Tetragonal ZrHf2Al4 from first principles

This crystal was modelled from ZrTa2Al4 (I4/mmm) by replacing Ta by Hf.

Method
We optimised the atoms and lattice with plane-wave r2SCAN in VASP, keeping the symmetry. We then ran the hybrid HSE06 (VASP) on the result. For comparison we relaxed it with PBEsol (GPAW) and the machine-learned potential SevenNet-0.

Computing times, on virtual CPUs of a shared AMD EPYC server
Method | k-points | One run
r2SCAN (VASP) | 9×9×9 | not given
PBEsol (GPAW) | 9×9×9 | 3.6 min on 2 CPUs
rSCAN (VASP) | 9×9×9 | not given
HSE06 (VASP) | 8×8×8 | not given
SevenNet-0 | n/a | under 1 s on 1 CPU
One run is the wall time to compute the 7-atom cell from scratch, at fixed geometry with those k-points, plus any analysis of its bands, orbitals and charges, which differs between methods. HSE06 (VASP) takes its exact exchange from every second k-point along each axis.

A machine-learned potential finds that this structure, once disturbed, distorts and gains at least 7 meV per atom. Optical values are for the mean permittivity over polarisations, from direct transitions, broadened by 0.1 eV or more, and lack excitons, local fields and phonons. They have a k-mesh of their own (14×14×14), which can leave them a few per cent off. Free electrons have Gaussian fillings of 0.2 eV here, and an assumed damping of 0.1 eV. In tests on known metals, the reflectance of orange or red light was typically 5 points off, but up to 30 in coloured ones such as copper and gold. In tests on known crystals, the index and extinction at 193 nm were typically 0.1 off, and at times 0.6. HSE06 tends to make a metal's bands too wide and its moments too large, so a GGA is often nearer to measurement. The density of states is a broadened average over interpolated bands, and can be 20% or more from the value at the Fermi level itself.

Structure
data_ZrHf2Al4
_symmetry_space_group_name_H-M 'I4/mmm'
_symmetry_Int_Tables_number 139
_cell_length_a 6.806
_cell_length_b 6.806
_cell_length_c 5.711
_cell_angle_alpha 90
_cell_angle_beta 90
_cell_angle_gamma 90
loop_
_atom_site_label
_atom_site_fract_x
_atom_site_fract_y
_atom_site_fract_z
Al1 0.3063 0.3063 0
Zr1 0 0 0
Hf1 0 0.5 0.25

Properties
Property | Method and value
Formation energy (eV/atom) | r2SCAN gives −0.412, PBEsol gives −0.363, SevenNet-0 gives −0.388
Volume per atom (Å³) | r2SCAN gives 18.90, PBEsol gives 18.73, SevenNet-0 gives 19.22
Reflectance at 589 nm (%) | r2SCAN gives 49.9, PBEsol gives 48.4
Refractive index at 589 nm | r2SCAN gives 3.33, PBEsol gives 3.34
Extinction coefficient at 193 nm | r2SCAN gives 2.61, PBEsol gives 2.60
Bulk modulus (GPa) | SevenNet-0 gives 102
Density of states at E_F (states/eV per atom) | r2SCAN gives 0.54, HSE06 gives 0.42, PBEsol gives 0.59

It has no band gap in r2SCAN, and the states at the Fermi level are mainly Hf d and Zr d. It has none in HSE06 either.

Stability
At 0 K, SevenNet-0 finds no imaginary vibration in a supercell of 56 atoms.